Relaxed structures: ZnSnPAs

In ZnSnPAs, every Sn atom was replaced by Ge or Pb. Each began in the structure of ZnSnPAs, and the atoms and the lattice relaxed within its symmetry.

ZnSnPAs (R3m), relaxed in r2SCAN (our DFT code):
{"group": "R3m", "cell": {"a": 4.062, "c": 20.123}, "sites": [["As", "3a", 0, 0, 0.1307], ["P", "3a", 0, 0, 0.6468], ["Sn", "3a", 0, 0, 0.5239], ["Zn", "3a", 0, 0, 0.0007]]}

ZnSnPAs (R3m), relaxed in PBEsol (our DFT code):
{"group": "R3m", "cell": {"a": 4.043, "c": 19.967}, "sites": [["As", "3a", 0, 0, 0.1297], ["P", "3a", 0, 0, 0.6481], ["Sn", "3a", 0, 0, 0.524], ["Zn", "3a", 0, 0, 0.0004]]}

ZnSnPAs (R3m), relaxed in AM05 (VASP):
{"group": "R3m", "cell": {"a": 4.053, "c": 20.054}, "sites": [["As", "3a", 0, 0, 0.13], ["P", "3a", 0, 0, 0.6478], ["Sn", "3a", 0, 0, 0.5242], ["Zn", "3a", 0, 0, 0.0002]]}

ZnSnPAs (R3m), relaxed in rSCAN (VASP):
{"group": "R3m", "cell": {"a": 4.061, "c": 20.136}, "sites": [["As", "3a", 0, 0, 0.8693], ["P", "3a", 0, 0, 0.3532], ["Sn", "3a", 0, 0, 0.476], ["Zn", "3a", 0, 0, 0.9993]]}

ZnSnPAs (R3m), relaxed in HSE06 (our DFT code):
{"group": "R3m", "cell": {"a": 4.074, "c": 20.2}, "sites": [["As", "3a", 0, 0, 0.1316], ["P", "3a", 0, 0, 0.6461], ["Sn", "3a", 0, 0, 0.524], ["Zn", "3a", 0, 0, 0.0004]]}

ZnSnPAs (R3m), relaxed in LDA (CP2K):
{"group": "R3m", "cell": {"a": 4.006, "c": 19.745}, "sites": [["As", "3a", 0, 0, 0.8701], ["P", "3a", 0, 0, 0.3523], ["Sn", "3a", 0, 0, 0.4762], ["Zn", "3a", 0, 0, 0.9992]]}

ZnGePAs (R3m), relaxed in r2SCAN (our DFT code):
{"group": "R3m", "cell": {"a": 3.927, "c": 19.223}, "sites": [["As", "3a", 0, 0, 0.1352], ["Ge", "3a", 0, 0, 0.5238], ["P", "3a", 0, 0, 0.6419], ["Zn", "3a", 0, 0, 0.0013]]}

ZnGePAs (R3m), relaxed in HSE06 (our DFT code):
{"group": "R3m", "cell": {"a": 3.94, "c": 19.331}, "sites": [["As", "3a", 0, 0, 0.8641], ["Ge", "3a", 0, 0, 0.476], ["P", "3a", 0, 0, 0.3586], ["Zn", "3a", 0, 0, 0.999]]}

ZnGePAs (R3m), relaxed in LDA (CP2K):
{"group": "R3m", "cell": {"a": 3.883, "c": 18.917}, "sites": [["As", "3a", 0, 0, 0.1343], ["Ge", "3a", 0, 0, 0.5236], ["P", "3a", 0, 0, 0.6427], ["Zn", "3a", 0, 0, 0.0016]]}

ZnPbPAs (R3m), relaxed in PBEsol (our DFT code):
{"group": "R3m", "cell": {"a": 4.097, "c": 20.374}, "sites": [["As", "3a", 0, 0, 0.8735], ["P", "3a", 0, 0, 0.3493], ["Pb", "3a", 0, 0, 0.4762], ["Zn", "3a", 0, 0, 0.9989]]}

ZnPbPAs (R3m), relaxed in AM05 (VASP):
{"group": "R3m", "cell": {"a": 4.113, "c": 20.482}, "sites": [["As", "3a", 0, 0, 0.8733], ["P", "3a", 0, 0, 0.3493], ["Pb", "3a", 0, 0, 0.4762], ["Zn", "3a", 0, 0, 0.9989]]}

ZnPbPAs (R3m), relaxed in rSCAN (VASP):
{"group": "R3m", "cell": {"a": 4.124, "c": 20.574}, "sites": [["As", "3a", 0, 0, 0.8726], ["P", "3a", 0, 0, 0.35], ["Pb", "3a", 0, 0, 0.4762], ["Zn", "3a", 0, 0, 0.999]]}

ZnPbPAs (R3m), relaxed in HSE06 (our DFT code):
{"group": "R3m", "cell": {"a": 4.134, "c": 20.556}, "sites": [["As", "3a", 0, 0, 0.1289], ["P", "3a", 0, 0, 0.6486], ["Pb", "3a", 0, 0, 0.5238], ["Zn", "3a", 0, 0, 0.0009]]}

ZnPbPAs (R3m), relaxed in LDA (CP2K):
{"group": "R3m", "cell": {"a": 4.049, "c": 20.042}, "sites": [["As", "3a", 0, 0, 0.1277], ["P", "3a", 0, 0, 0.65], ["Pb", "3a", 0, 0, 0.5233], ["Zn", "3a", 0, 0, 0.0012]]}

ZnPbPAs (R3m), held on the lattice of ZnSnPAs, relaxed in r2SCAN (our DFT code):
{"group": "R3m", "cell": {"a": 4.062, "c": 20.124}, "sites": [["As", "3a", 0, 0, 0.1267], ["P", "3a", 0, 0, 0.6505], ["Pb", "3a", 0, 0, 0.5238], ["Zn", "3a", 0, 0, 0.0012]]}

ZnPbPAs (R3m), held on the lattice of ZnSnPAs, relaxed in PBEsol (our DFT code):
{"group": "R3m", "cell": {"a": 4.043, "c": 19.964}, "sites": [["As", "3a", 0, 0, 0.8742], ["P", "3a", 0, 0, 0.3481], ["Pb", "3a", 0, 0, 0.4761], ["Zn", "3a", 0, 0, 0.9995]]}

ZnPbPAs (R3m), held on the lattice of ZnSnPAs, relaxed in HSE06 (our DFT code):
{"group": "R3m", "cell": {"a": 4.074, "c": 20.2}, "sites": [["As", "3a", 0, 0, 0.872], ["P", "3a", 0, 0, 0.3506], ["Pb", "3a", 0, 0, 0.4761], ["Zn", "3a", 0, 0, 0.9991]]}

ZnPbPAs (R3m), held on the lattice of ZnSnPAs, relaxed in LDA (CP2K):
{"group": "R3m", "cell": {"a": 4.006, "c": 19.743}, "sites": [["As", "3a", 0, 0, 0.1272], ["P", "3a", 0, 0, 0.6507], ["Pb", "3a", 0, 0, 0.5234], ["Zn", "3a", 0, 0, 0.0009]]}
